Relaxed structures from a DFT study of interstitial As in GeSi (F-43m)

They can include metastable forms and reference structures, such as a clean host or a free molecule. Learned potentials proposed many of the starting structures, and made any amorphous part.

A periodic cell (AsGe27Si27, charge +1), relaxed in HSE06:
55
Lattice="-8.3202 0 8.3202 0 8.3202 8.3202 -8.3202 8.3202 0" pbc="T T T"
Ge -2.81 2.808 0.013
As -7.701 9.117 2.155
Ge -2.77 0.034 2.771
Ge -5.546 2.794 2.778
Ge -8.313 5.55 2.765
Ge -0.108 2.988 2.882
Ge -5.418 8.229 2.991
Si -4.163 4.193 4.147
Si -6.956 6.883 4.236
Si -9.712 9.747 4.167
Ge -5.517 0.057 5.535
Ge -8.318 2.794 5.53
Ge -2.736 2.821 5.504
Ge -11.093 5.591 5.544
Ge -8.322 8.352 5.549
Ge -5.547 5.514 5.582
Ge -2.783 8.293 5.561
Ge -5.56 11.13 5.585
Si -6.964 4.166 6.948
Si -9.702 6.977 6.928
Si -6.941 9.727 6.948
Si -12.421 9.803 6.866
Si -9.699 12.507 6.93
Si -4.182 6.935 6.958
Ge -0.198 8.201 8.176
Ge -5.46 2.872 8.268
Ge -8.321 5.582 8.316
Ge -5.554 8.336 8.329
Ge -11.08 8.384 8.278
Ge -8.329 11.113 8.317
Ge -11.12 13.838 8.32
Ge -5.572 13.862 8.325
Si -14.298 8.944 8.775
Si -12.505 7.003 9.629
Si -9.754 4.241 9.668
Si -6.941 6.963 9.713
Si -9.7 9.73 9.704
Si -4.174 9.728 9.714
Si -12.473 12.504 9.748
Si -6.94 12.48 9.708
Si -9.776 15.208 9.725
Ge -11.143 5.608 11.067
Ge -5.539 5.59 11.095
Ge -8.326 8.339 11.098
Ge -11.067 11.117 11.097
Si -9.708 6.949 12.471
Si -6.934 9.731 12.472
Si -12.447 9.804 12.537
Si -9.707 12.521 12.487
Si -15.209 12.553 12.514
Si -12.473 15.303 12.475
Ge -8.31 5.579 13.885
Si -9.754 9.796 15.229
Si -15.206 15.293 15.236
Si -12.48 12.533 15.253

A periodic cell (AsGe27Si27, atomic moments summing to 0.5 μB), relaxed in HSE06:
55
Lattice="-8.3202 0 8.3202 0 8.3202 8.3202 -8.3202 8.3202 0" pbc="T T T"
As -7.901 9.167 2.346
Ge -8.298 5.577 2.747
Ge -2.765 0.04 2.781
Ge -5.537 2.792 2.773
Ge -2.746 5.509 2.768
Ge -0.188 3.013 2.969
Si -6.929 6.98 4.143
Si -4.153 4.169 4.174
Si -9.797 9.769 4.253
Ge -8.311 2.805 5.517
Ge -11.088 5.577 5.536
Ge -5.553 5.578 5.516
Ge -8.326 8.358 5.54
Ge -8.316 13.825 5.522
Ge -5.554 0.02 5.556
Ge -11.173 11.081 5.63
Si -6.961 4.231 6.896
Si -4.154 6.942 6.927
Si -9.718 6.988 6.924
Si -6.931 9.726 6.932
Si -9.721 12.488 6.929
Si -12.559 9.734 7.008
Ge -5.533 2.967 8.311
Ge -8.326 5.598 8.301
Ge -11.103 8.341 8.32
Ge -5.536 8.333 8.309
Ge -8.319 11.11 8.312
Ge -11.066 13.896 8.328
Si -14.51 9.163 8.955
Si -9.715 4.2 9.651
Si -12.395 6.866 9.687
Si -6.93 6.964 9.701
Si -9.701 9.727 9.697
Si -4.159 9.726 9.706
Si -6.926 12.489 9.698
Si -12.443 12.555 9.735
Si -9.695 15.301 9.7
Ge -5.529 5.6 11.1
Ge -13.689 8.226 11.124
Ge -8.321 8.335 11.091
Ge -11.066 11.127 11.083
Si -9.69 6.924 12.464
Si -6.926 9.726 12.47
Si -12.443 9.753 12.47
Si -15.194 12.523 12.492
Si -9.688 12.534 12.461
Si -12.475 15.311 12.488
Ge -11.079 8.307 13.852
Ge -13.855 11.09 13.864
Si -9.7 9.755 15.216
Si -12.466 12.497 15.239
Si -15.236 15.187 15.172
Ge -8.357 8.222 16.457
Ge -11.091 11.092 16.63
Ge -13.857 13.858 16.631

A periodic cell (AsGe27Si27, charge -1), relaxed in HSE06:
55
Lattice="-8.3202 0 8.3202 0 8.3202 8.3202 -8.3202 8.3202 0" pbc="T T T"
Ge -2.735 2.731 0.007
Ge -5.53 8.255 2.798
Ge -0.793 3.285 3.579
Si -4.105 4.139 4.124
Si -6.903 6.848 4.157
Si -9.729 9.492 4.176
Ge -5.511 5.462 5.535
Ge -11.053 11.026 5.501
Ge -5.546 11.048 5.516
Ge -8.274 8.225 5.553
Si -6.906 4.113 6.948
Si -9.69 6.903 6.932
Si -4.131 6.882 6.91
Si -12.408 9.657 6.851
Si -6.917 9.668 6.916
Si -9.667 12.455 6.863
Ge -13.748 11.006 8.199
Ge -8.322 5.525 8.313
Ge -11.08 8.287 8.299
Ge -5.52 8.272 8.295
Ge -8.311 11.063 8.285
Ge -11.07 13.778 8.282
Ge -8.337 16.574 8.307
Si -15.078 9.499 9.543
Si -9.72 4.166 9.722
Si -6.912 6.915 9.691
Si -12.503 6.951 9.684
Si -9.686 9.675 9.681
Si -4.141 9.672 9.691
Si -12.488 12.43 9.672
Si -6.905 12.44 9.676
Si -9.699 15.166 9.673
As -7.304 3.253 10.088
Ge -11.131 5.593 11.024
Ge -11.099 16.542 11.04
Ge -8.305 8.288 11.078
Ge -11.084 11.057 11.059
Ge -5.516 11.062 11.084
Ge -13.842 13.844 11.091
Ge -8.301 13.802 11.075
Si -9.695 6.905 12.462
Si -12.463 9.68 12.459
Si -6.912 9.676 12.46
Si -9.697 12.435 12.47
Si -15.246 12.479 12.483
Si -12.468 15.222 12.458
Ge -13.845 16.602 13.845
Ge -11.073 8.286 13.85
Ge -8.287 11.058 13.859
Ge -11.075 13.839 13.852
Ge -16.57 13.902 13.881
Si -9.681 9.681 15.242
Si -12.461 12.451 15.239
Si -15.235 15.27 15.262
Ge -13.851 13.847 16.617

A periodic cell (AsGe27Si27, atomic moments summing to 0.5 μB), relaxed in HSE06:
55
Lattice="-8.3202 0 8.3202 0 8.3202 8.3202 -8.3202 8.3202 0" pbc="T T T"
Ge -5.509 8.253 2.792
Ge -0.81 3.303 3.6
Si -4.116 4.116 4.136
Si -6.907 6.867 4.146
Si -9.757 9.487 4.194
Ge -5.511 5.48 5.522
Ge -2.755 8.274 5.526
Ge -11.072 11.014 5.529
Ge -5.531 11.041 5.523
Ge -8.268 8.235 5.554
Si -6.898 4.114 6.918
Si -9.691 6.898 6.918
Si -4.137 6.885 6.912
Si -12.42 9.648 6.872
Si -6.91 9.668 6.915
Si -9.677 12.436 6.887
Ge -13.76 11.011 8.207
Ge -8.299 5.531 8.28
Ge -11.065 8.282 8.298
Ge -5.524 8.27 8.295
Ge -2.751 11.037 8.306
Ge -8.299 11.054 8.292
Ge -11.068 13.795 8.283
Ge -8.347 16.573 8.282
Si -15.079 9.483 9.524
Si -9.739 4.18 9.671
Si -12.474 6.931 9.677
Si -6.912 6.908 9.691
Si -9.685 9.678 9.682
Si -4.146 9.665 9.684
Si -12.469 12.431 9.668
Si -6.908 12.441 9.681
Si -9.694 15.181 9.678
As -7.364 3.26 10.14
Ge -11.108 16.544 11.036
Ge -11.12 5.575 11.064
Ge -8.295 8.297 11.071
Ge -11.076 11.056 11.062
Ge -5.516 11.057 11.073
Ge -13.825 13.845 11.075
Ge -8.297 13.812 11.072
Si -9.677 6.916 12.458
Si -12.452 9.678 12.46
Si -6.905 9.68 12.457
Si -9.688 12.437 12.461
Si -15.219 12.518 12.526
Si -12.468 15.218 12.462
Ge -8.289 11.054 13.848
Ge -11.067 13.832 13.839
Ge -13.844 16.605 13.84
Ge -16.602 13.902 13.905
Si -9.689 9.678 15.224
Si -12.457 12.465 15.232
Si -15.22 15.263 15.257
Ge -13.848 13.838 16.623

A periodic cell (AsGe27Si27, charge -3), relaxed in HSE06:
55
Lattice="-8.3202 0 8.3202 0 8.3202 8.3202 -8.3202 8.3202 0" pbc="T T T"
Ge -2.746 0.05 2.748
Ge -5.565 8.27 2.754
Si -4.132 4.178 4.135
Si -6.966 6.867 4.079
Si -9.665 9.751 4.159
Si -4.734 9.227 4.732
Ge -5.533 0.047 5.528
Ge -11.068 5.581 5.536
Ge -5.522 5.562 5.532
Ge -8.308 8.261 5.484
Ge -2.755 8.274 5.563
Ge -11.036 11.152 5.564
Si -6.404 9.308 6.401
Ge -6.473 11.611 6.493
Si -6.917 4.17 6.921
Si -9.696 6.98 6.919
Si -12.45 9.751 6.921
Si -4.068 6.868 6.976
Si -9.621 12.528 6.969
Ge -8.201 11.025 8.209
Ge -8.302 0.043 8.3
Ge -13.799 5.619 8.325
Ge -8.299 5.582 8.305
Ge -5.482 8.265 8.31
Ge -11.04 8.383 8.322
Ge -13.814 11.139 8.341
Ge -11.049 13.83 8.324
Si -9.652 9.828 9.639
Si -6.963 12.532 9.616
Si -9.683 4.182 9.692
Si -12.443 7.016 9.694
Si -6.916 6.981 9.703
Si -15.222 9.746 9.716
Si -4.156 9.752 9.667
Si -12.39 12.503 9.739
Si -9.682 15.277 9.69
Ge -8.327 8.387 11.035
Ge -5.561 11.156 11.036
Ge -11.072 5.588 11.068
Ge -5.535 5.576 11.078
Ge -11.065 11.01 11.072
Ge -16.566 11.148 11.132
Ge -8.311 13.83 11.057
Si -9.703 7.018 12.438
Si -6.924 9.754 12.445
Si -9.736 12.508 12.392
Si -12.454 15.308 12.457
Si -15.142 12.494 12.573
As -12.743 11.44 12.771
Ge -8.342 5.625 13.796
Ge -8.339 11.142 13.817
Si -12.552 12.489 15.142
Si -9.717 9.747 15.221
Si -15.241 15.29 15.234
Ge -11.121 11.149 16.576

A periodic cell (AsGe27Si27, charge -2, atomic moments summing to 0.5 μB), relaxed in HSE06:
55
Lattice="-8.3202 0 8.3202 0 8.3202 8.3202 -8.3202 8.3202 0" pbc="T T T"
Ge -2.743 0.048 2.739
Ge -5.553 2.83 2.725
Ge -5.571 8.275 2.743
Si -4.132 4.179 4.139
Si -6.964 6.872 4.078
Si -9.67 9.747 4.154
Si -4.763 9.217 4.745
Ge -5.527 0.046 5.524
Ge -11.043 5.599 5.518
Ge -5.518 5.569 5.529
Ge -8.314 8.264 5.477
Ge -2.749 8.283 5.561
Ge -11.04 11.144 5.559
Si -6.436 9.327 6.423
Ge -6.48 11.658 6.503
Si -6.91 4.175 6.913
Si -9.69 6.984 6.925
Si -12.448 9.746 6.919
Si -4.068 6.875 6.974
Si -9.623 12.493 6.981
Ge -8.208 10.983 8.228
Ge -8.301 0.036 8.294
Ge -13.821 5.613 8.343
Ge -8.295 5.577 8.297
Ge -5.479 8.273 8.312
Ge -11.045 8.378 8.321
Ge -13.814 11.137 8.328
Ge -11.043 13.828 8.318
Si -6.969 12.504 9.626
Si -9.681 4.189 9.687
Si -12.435 7.008 9.697
Si -6.925 6.986 9.691
Si -15.222 9.742 9.698
Si -9.673 9.813 9.664
Si -4.155 9.753 9.669
Si -12.39 12.502 9.724
Si -9.68 15.274 9.685
Ge -5.518 5.596 11.045
Ge -8.324 8.379 11.043
Ge -8.309 13.831 11.05
Ge -11.07 5.579 11.072
Ge -11.085 11.009 11.095
Ge -16.576 11.133 11.111
Si -9.694 7.003 12.438
Si -6.921 9.749 12.446
Si -9.722 12.508 12.391
Si -15.158 12.52 12.515
Si -12.452 15.309 12.452
As -12.786 11.469 12.804
Ge -8.342 5.608 13.832
Ge -8.327 11.141 13.816
Si -9.704 9.746 15.217
Si -12.505 12.535 15.168
Si -15.229 15.291 15.233
Ge -11.106 11.139 16.581

A periodic cell (AsGe27Si27, charge +1), relaxed in DD-RSH-CAM:
55
Lattice="-8.3202 0 8.3202 0 8.3202 8.3202 -8.3202 8.3202 0" pbc="T T T"
Ge -2.809 2.808 0.013
As -7.701 9.122 2.156
Ge -2.771 0.032 2.771
Ge -5.546 2.793 2.777
Ge -8.315 5.548 2.765
Ge -0.108 2.985 2.883
Ge -5.423 8.232 2.987
Si -4.163 4.192 4.147
Si -6.958 6.884 4.235
Si -9.711 9.744 4.166
Ge -5.518 0.056 5.534
Ge -8.319 2.793 5.532
Ge -2.735 2.818 5.503
Ge -11.093 5.59 5.544
Ge -5.547 5.515 5.58
Ge -2.783 8.292 5.561
Ge -8.322 8.35 5.55
Ge -5.56 11.13 5.584
Si -6.963 4.168 6.947
Si -9.702 6.976 6.929
Si -6.94 9.727 6.948
Si -12.42 9.802 6.864
Si -9.7 12.506 6.931
Si -4.181 6.935 6.957
Ge -0.194 8.204 8.181
Ge -5.455 2.874 8.263
Ge -8.321 5.581 8.317
Ge -5.554 8.335 8.328
Ge -11.08 8.384 8.279
Ge -8.328 11.112 8.317
Ge -11.117 13.839 8.321
Ge -5.572 13.864 8.324
Si -14.297 8.948 8.774
Si -12.504 7.004 9.63
Si -9.754 4.241 9.669
Si -6.941 6.963 9.713
Si -9.7 9.731 9.705
Si -4.173 9.728 9.713
Si -12.472 12.506 9.747
Si -6.94 12.482 9.708
Si -9.775 15.209 9.726
Ge -11.143 5.607 11.069
Ge -5.54 5.588 11.095
Ge -8.326 8.339 11.098
Ge -11.069 11.117 11.097
Si -9.708 6.949 12.472
Si -6.934 9.732 12.472
Si -12.45 9.803 12.536
Si -9.708 12.521 12.488
Si -15.21 12.553 12.514
Si -12.473 15.302 12.475
Ge -8.311 5.577 13.886
Si -9.753 9.795 15.232
Si -15.207 15.293 15.236
Si -12.48 12.533 15.253

A periodic cell (AsGe27Si27, atomic moments summing to 0.5 μB), relaxed in DD-RSH-CAM:
55
Lattice="-8.3202 0 8.3202 0 8.3202 8.3202 -8.3202 8.3202 0" pbc="T T T"
As -7.901 9.169 2.346
Ge -8.299 5.574 2.747
Ge -2.765 0.038 2.78
Ge -5.537 2.791 2.773
Ge -2.747 5.51 2.767
Ge -0.186 3.008 2.967
Si -6.93 6.978 4.144
Si -4.153 4.17 4.173
Si -9.796 9.767 4.252
Ge -8.311 2.804 5.519
Ge -11.087 5.577 5.536
Ge -5.553 5.577 5.516
Ge -8.326 8.357 5.541
Ge -8.315 13.826 5.523
Ge -5.554 0.018 5.556
Ge -11.17 11.081 5.627
Si -6.961 4.232 6.896
Si -4.154 6.942 6.927
Si -9.717 6.987 6.924
Si -6.931 9.726 6.932
Si -9.72 12.488 6.929
Si -12.555 9.732 7.003
Ge -5.527 2.968 8.305
Ge -8.326 5.596 8.302
Ge -11.102 8.34 8.321
Ge -5.536 8.332 8.31
Ge -8.319 11.109 8.312
Ge -11.066 13.896 8.328
Si -14.508 9.169 8.953
Si -9.715 4.2 9.653
Si -12.398 6.869 9.689
Si -6.93 6.965 9.702
Si -9.702 9.727 9.697
Si -4.159 9.726 9.705
Si -6.926 12.488 9.698
Si -12.443 12.556 9.734
Si -9.695 15.299 9.701
Ge -5.53 5.599 11.1
Ge -13.696 8.229 11.123
Ge -8.321 8.334 11.091
Ge -11.068 11.126 11.084
Si -9.69 6.925 12.465
Si -6.926 9.726 12.471
Si -12.446 9.754 12.47
Si -15.196 12.524 12.492
Si -9.689 12.533 12.462
Si -12.475 15.311 12.487
Ge -11.08 8.307 13.852
Ge -13.855 11.091 13.863
Si -9.7 9.755 15.218
Si -12.466 12.499 15.239
Si -15.238 15.19 15.175
Ge -8.355 8.225 16.465
Ge -11.091 11.093 16.631
Ge -13.858 13.858 16.632

A periodic cell (AsGe27Si27, charge -1), relaxed in DD-RSH-CAM:
55
Lattice="-8.3202 0 8.3202 0 8.3202 8.3202 -8.3202 8.3202 0" pbc="T T T"
Ge -2.736 2.729 0.006
Ge -5.528 8.254 2.794
Ge -0.793 3.285 3.579
Si -4.108 4.14 4.125
Si -6.902 6.85 4.155
Si -9.729 9.493 4.176
Ge -5.512 5.464 5.534
Ge -2.753 8.285 5.531
Ge -11.051 11.029 5.499
Ge -5.545 11.045 5.517
Ge -8.275 8.224 5.553
Si -6.906 4.113 6.945
Si -9.688 6.902 6.934
Si -4.132 6.882 6.91
Si -12.409 9.663 6.852
Si -6.918 9.668 6.916
Si -9.668 12.455 6.866
Ge -13.752 11.01 8.203
Ge -8.319 5.522 8.314
Ge -11.081 8.287 8.298
Ge -5.52 8.272 8.295
Ge -8.31 11.062 8.286
Ge -11.07 13.78 8.284
Ge -8.335 16.573 8.305
Si -15.08 9.5 9.544
Si -9.721 4.166 9.719
Si -12.498 6.948 9.686
Si -6.912 6.917 9.691
Si -9.686 9.675 9.681
Si -4.141 9.671 9.691
Si -12.485 12.43 9.672
Si -6.905 12.441 9.677
Si -9.698 15.168 9.673
As -7.303 3.255 10.087
Ge -11.128 5.589 11.028
Ge -11.099 16.541 11.042
Ge -8.305 8.289 11.078
Ge -11.083 11.056 11.059
Ge -5.517 11.061 11.084
Ge -13.843 13.841 11.088
Ge -8.301 13.803 11.075
Si -9.695 6.908 12.462
Si -12.463 9.68 12.459
Si -6.912 9.676 12.46
Si -9.697 12.436 12.47
Si -15.243 12.479 12.484
Si -12.471 15.221 12.457
Ge -13.844 16.602 13.846
Ge -8.287 11.057 13.858
Ge -11.075 13.84 13.852
Ge -16.575 13.899 13.878
Si -9.681 9.681 15.242
Si -12.461 12.453 15.239
Si -15.237 15.267 15.258
Ge -13.851 13.847 16.617

A periodic cell (AsGe27Si27, atomic moments summing to 0.5 μB), relaxed in DD-RSH-CAM:
55
Lattice="-8.3202 0 8.3202 0 8.3202 8.3202 -8.3202 8.3202 0" pbc="T T T"
Ge -5.507 8.252 2.79
Ge -0.81 3.303 3.599
Si -4.117 4.117 4.136
Si -6.907 6.869 4.145
Si -9.755 9.488 4.193
Ge -5.511 5.481 5.521
Ge -2.755 8.273 5.527
Ge -11.069 11.017 5.526
Ge -5.53 11.04 5.524
Ge -8.269 8.234 5.554
Si -6.898 4.115 6.916
Si -9.69 6.897 6.921
Si -4.137 6.885 6.912
Si -12.421 9.654 6.873
Si -6.911 9.667 6.915
Si -9.677 12.436 6.889
Ge -13.763 11.014 8.21
Ge -8.297 5.529 8.282
Ge -11.066 8.283 8.297
Ge -5.524 8.269 8.294
Ge -2.752 11.035 8.306
Ge -8.299 11.053 8.292
Ge -11.067 13.796 8.284
Ge -8.344 16.571 8.281
Si -15.081 9.483 9.525
Si -9.74 4.179 9.669
Si -12.471 6.928 9.678
Si -6.912 6.91 9.691
Si -9.685 9.678 9.681
Si -4.145 9.664 9.685
Si -12.468 12.432 9.668
Si -6.908 12.442 9.681
Si -9.693 15.183 9.678
As -7.364 3.26 10.14
Ge -11.108 16.543 11.038
Ge -11.117 5.572 11.067
Ge -8.294 8.298 11.071
Ge -11.076 11.055 11.063
Ge -5.516 11.056 11.072
Ge -13.827 13.843 11.073
Ge -8.298 13.812 11.072
Si -9.677 6.919 12.458
Si -12.452 9.677 12.459
Si -6.905 9.68 12.457
Si -9.688 12.438 12.461
Si -15.217 12.516 12.527
Si -12.471 15.217 12.461
Ge -8.289 11.053 13.848
Ge -11.067 13.833 13.839
Ge -13.842 16.606 13.841
Ge -16.605 13.898 13.902
Si -9.689 9.678 15.224
Si -12.457 12.467 15.232
Si -15.221 15.26 15.252
Ge -13.848 13.839 16.624

A periodic cell (AsGe27Si27, charge -3), relaxed in DD-RSH-CAM:
55
Lattice="-8.3202 0 8.3202 0 8.3202 8.3202 -8.3202 8.3202 0" pbc="T T T"
Ge -2.747 0.046 2.748
Ge -5.563 8.267 2.754
Si -4.132 4.178 4.134
Si -6.964 6.869 4.08
Si -9.664 9.749 4.159
Si -4.731 9.227 4.728
Ge -5.533 0.046 5.527
Ge -11.07 5.578 5.535
Ge -5.522 5.558 5.533
Ge -8.307 8.259 5.485
Ge -2.754 8.271 5.561
Ge -11.037 11.15 5.562
Si -6.407 9.308 6.403
Ge -6.474 11.61 6.496
Si -6.919 4.17 6.922
Si -9.698 6.979 6.918
Si -12.45 9.75 6.92
Si -4.069 6.869 6.975
Si -9.627 12.532 6.966
Ge -8.201 11.038 8.209
Ge -8.303 0.04 8.3
Ge -13.802 5.616 8.323
Ge -8.3 5.582 8.306
Ge -5.483 8.263 8.31
Ge -11.039 8.383 8.323
Ge -13.815 11.136 8.339
Ge -11.052 13.832 8.32
Si -9.653 9.833 9.64
Si -6.961 12.536 9.622
Si -9.683 4.183 9.692
Si -12.444 7.014 9.691
Si -6.916 6.982 9.704
Si -15.222 9.745 9.716
Si -4.156 9.75 9.667
Si -12.393 12.507 9.733
Si -9.683 15.275 9.69
Ge -8.328 8.387 11.034
Ge -5.56 11.153 11.036
Ge -11.072 5.588 11.068
Ge -5.534 5.574 11.079
Ge -11.065 11.025 11.072
Ge -16.566 11.145 11.132
Ge -8.308 13.832 11.06
Si -9.7 7.016 12.439
Si -6.924 9.754 12.445
Si -9.731 12.513 12.395
Si -12.456 15.308 12.457
Si -15.142 12.493 12.572
As -12.738 11.438 12.767
Ge -8.339 5.622 13.8
Ge -8.338 11.139 13.818
Si -12.551 12.489 15.143
Si -9.717 9.745 15.221
Si -15.241 15.293 15.235
Ge -11.12 11.146 16.577

A periodic cell (AsGe27Si27, charge -2, atomic moments summing to 0.5 μB), relaxed in DD-RSH-CAM:
55
Lattice="-8.3202 0 8.3202 0 8.3202 8.3202 -8.3202 8.3202 0" pbc="T T T"
Ge -2.743 0.045 2.739
Ge -5.552 2.827 2.726
Ge -5.57 8.272 2.745
Si -4.13 4.179 4.138
Si -6.963 6.873 4.08
Si -9.67 9.745 4.153
Si -4.762 9.216 4.745
Ge -5.527 0.045 5.525
Ge -11.045 5.596 5.517
Ge -5.518 5.565 5.529
Ge -8.314 8.261 5.478
Ge -2.75 8.28 5.561
Ge -11.041 11.142 5.557
Si -6.442 9.328 6.429
Ge -6.48 11.659 6.504
Si -6.912 4.176 6.914
Si -9.692 6.984 6.925
Si -12.448 9.746 6.919
Si -4.069 6.876 6.973
Si -9.627 12.497 6.976
Ge -8.207 10.997 8.227
Ge -8.301 0.034 8.295
Ge -13.822 5.61 8.34
Ge -8.296 5.577 8.298
Ge -5.479 8.271 8.312
Ge -11.044 8.379 8.323
Ge -13.816 11.135 8.328
Ge -11.045 13.829 8.316
Si -6.965 12.507 9.63
Si -9.681 4.189 9.687
Si -12.436 7.008 9.694
Si -6.925 6.986 9.693
Si -15.222 9.74 9.699
Si -9.672 9.82 9.663
Si -4.155 9.752 9.669
Si -12.393 12.506 9.719
Si -9.68 15.273 9.685
Ge -5.517 5.594 11.046
Ge -8.325 8.38 11.042
Ge -11.069 5.58 11.071
Ge -11.086 11.023 11.095
Ge -16.577 11.131 11.111
Ge -8.307 13.832 11.052
Si -9.692 7.003 12.439
Si -6.921 9.749 12.446
Si -9.718 12.512 12.394
Si -15.157 12.518 12.514
Si -12.453 15.31 12.453
As -12.781 11.464 12.8
Ge -8.339 5.607 13.833
Ge -8.327 11.139 13.818
Si -9.704 9.744 15.218
Si -12.505 12.532 15.167
Si -15.229 15.292 15.233
Ge -11.106 11.136 16.581

A periodic cell (AsGe27Si27, atomic moments summing to 0.5 μB), relaxed in r2SCAN:
55
Lattice="-8.3202 0 8.3202 0 8.3202 8.3202 -8.3202 8.3202 0" pbc="T T T"
Ge -5.432 8.116 2.749
Ge -2.756 5.5 2.762
Ge -0.283 3.023 3.09
Si -4.155 4.124 4.136
Si -6.941 6.878 4.122
Si -9.72 9.628 4.184
Ge -5.538 5.513 5.527
Ge -8.283 8.274 5.537
Ge -2.854 8.337 5.494
Ge -11.038 11.072 5.492
Ge -5.604 11.11 5.564
Ge -0.058 5.658 5.665
Si -12.366 9.65 6.809
Si -6.947 4.119 6.891
Si -9.671 6.879 6.917
Si -4.174 6.925 6.918
Si -6.952 9.697 6.943
Si -9.735 12.488 6.944
Ge -5.377 2.756 8.081
Ge -8.292 5.491 8.326
Ge -2.811 5.529 8.326
Ge -11.056 8.271 8.285
Ge -5.563 8.293 8.314
Ge -0.132 8.306 8.29
Ge -8.349 11.08 8.312
Ge -2.803 11.08 8.308
Ge -5.577 13.855 8.31
Si -14.795 9.18 9.152
Si -9.735 4.15 9.683
Si -12.392 6.825 9.662
Si -6.957 6.93 9.71
Si -9.73 9.696 9.692
Si -4.182 9.693 9.697
Si -12.553 12.47 9.7
Si -6.953 12.461 9.694
Si -9.75 15.236 9.717
As -14.772 10.879 10.649
Ge -5.597 5.554 11.121
Ge -8.357 8.304 11.087
Ge -2.806 8.302 11.089
Ge -11.137 11.08 11.054
Ge -5.569 11.07 11.084
Ge -8.354 13.834 11.072
Si -12.58 9.735 12.423
Si -9.755 12.465 12.45
Si -9.749 6.942 12.484
Si -6.959 9.689 12.466
Si -12.514 15.258 12.481
Si -15.335 12.641 12.654
Ge -8.358 11.079 13.829
Ge -5.577 8.309 13.868
Ge -11.116 13.857 13.854
Si -9.769 9.719 15.204
Si -12.509 12.484 15.248
Si -15.289 15.305 15.303
